TaNi4Cu (F-43m)

The starting structure is a calculated one from the Alexandria database (agm003199718).

Structure relaxed by r2SCAN in our DFT code. Relaxed separately: PBEsol (our DFT code).

Computing times, on virtual CPUs of a shared AMD EPYC server
Method | k-points | One run
r2SCAN (our DFT code) | 10×10×10 | 50 s on 1 CPU
PBEsol (our DFT code) | 10×10×10 | 28 s on 1 CPU
r2SCAN+SOC (our DFT code) | 10×10×10 | 79 s on 1 CPU
TM (VASP) | 10×10×10 | not given
HISS+SOC (our DFT code) | 8×8×8 | 2.6 min on 16 CPUs
HSE06 (our DFT code) | 8×8×8 | 47 s on 6 CPUs
One run is the wall time to compute the 6-atom cell from scratch, at fixed geometry with those k-points, plus any analysis of its bands, orbitals and charges, which differs between methods.

The properties listed below are for a state with no moment on Ni. The plasma energy is the unscreened one, from the bands' slopes on the Fermi surface, which was sampled on a fine grid of its own, and not on the k-mesh. It is not the plasmon's energy, which is shifted by transitions between bands. Among metals that have been measured, Drude fits to optical data mostly come within 10% of such values for simple and noble metals. They are up to about 40% lower for transition metals and their compounds, and lower still for strongly correlated ones. Spin-orbit coupling can matter with Ta: in tests on metals with 5d elements, it lowered the plasma energy by 5% typically and 17% at most. The resistivity is only the part that phonons cause in a perfect, ordered crystal, by the Boltzmann equation with harmonic phonons and no thermal expansion. In tests, half of 74 compounds measured 1.1 to 2 times r2SCAN's value, or 1.2 to 2.1 times PBEsol's, in part from their defects. A quarter measured more, carbides often several times as much, and a few about a third less than was computed. Spin-orbit coupling is left out, and can matter with Ta: in tests with Ta, W, Re, Ir and Pt, leaving it out put the resistivity 4 to 36% low.

Cubic, F-43m (No. 216), with a = 6.553 Å
Ni 16e (0.124, 0.124, 0.624)
Cu 4c (1/4, 1/4, 1/4)
Ta 4a (0, 0, 0)

Formation energy (eV/atom): r2SCAN gives −0.187, PBEsol gives −0.226
Volume per atom (Å³): r2SCAN gives 11.72, PBEsol gives 11.63
Resistivity from phonons at 300 K (mean over directions), in μΩ cm: r2SCAN gives 31.5, PBEsol gives 33.4
Drude plasma energy (mean over directions), in eV: r2SCAN gives 3.07, PBEsol gives 3.01

It has no band gap in r2SCAN, and the states at the Fermi level are mainly Ni d. It has none in HISS+SOC or HSE06 either.

At 0 K, r2SCAN finds no imaginary vibration in a supercell of 384 atoms.